Computed properties of Sr2CaP4 (Fdd2)

The starting structure is a calculated one, made by putting other elements into a structure from the Materials Project or the Crystallography Open Database and relaxing it with the learned potential PET-OMat.

Structure relaxed by HSE06 in the program VASP. Relaxed separately: r2SCAN (VASP) and the machine-learned potential MACE-MPA-0.

Computing times, on virtual CPUs of a shared Intel Xeon server
Method | k-points | One run
HSE06 (VASP) | 3×3×3 | 7.1 min on 16 CPUs
r2SCAN (VASP) | 5×5×5 | 3.8 min on 4 CPUs
SCAN (VASP) | 5×5×5 | 8.2 min on 2 CPUs
TASK (VASP) | 5×5×5 | 4.7 min on 2 CPUs
G0W0@PBEsol (VASP) | 4×4×4 | 48 min on 16 CPUs
MACE-MPA-0 | n/a | under 1 s on 1 CPU
One run is the wall time to compute the 14-atom cell from scratch, at fixed geometry with those k-points, plus any analysis of its bands, orbitals and charges, which differs between methods. Semilocal runs correct the energies, forces and stresses of HSE06 (VASP) for a coarse k-mesh, and a single run's time leaves them out.

The formation energy's elemental references include orthorhombic P. The HSE06 k-mesh is coarse, which can put its gap about 0.05 eV off.

The crystal is orthorhombic (Fdd2). Its primitive cell in fractional coordinates:
a, b, c = 5.654, 7.649, 9.126 Å; α, β, γ = 96.57°, 71.96°, 111.69°
P 0.0884 0.1585 0.0009
P 0.9308 0.8415 0.9991
P 0.1799 0.3415 0.5009
P 0.3393 0.6585 0.4991
P 0.7726 0.1932 0.6527
P 0.2321 0.8068 0.3473
P 0.8294 0.3068 0.1527
P 0.6753 0.6932 0.8473
Ca 0.5128 0 0
Ca 0.7628 0.5 0.5
Sr 0.1699 0.0043 0.6628
Sr 0.8284 0.9957 0.3372
Sr 0.4156 0.4957 0.1628
Sr 0.0827 0.5043 0.8372

Band gap (eV): HSE06 gives 1.57, r2SCAN gives 1.14
Formation energy (eV/atom): HSE06 gives −1.032, r2SCAN gives −1.128, MACE-MPA-0 gives −0.935
Volume per atom (Å³): HSE06 gives 24.91, r2SCAN gives 25.02, MACE-MPA-0 gives 25.06
Bulk modulus (GPa): MACE-MPA-0 gives 50

In HSE06 the gap is indirect; the conduction edge is mainly P p, Sr d and Ca d.

At 0 K, MACE-MPA-0 finds no imaginary vibration in a supercell of 56 atoms.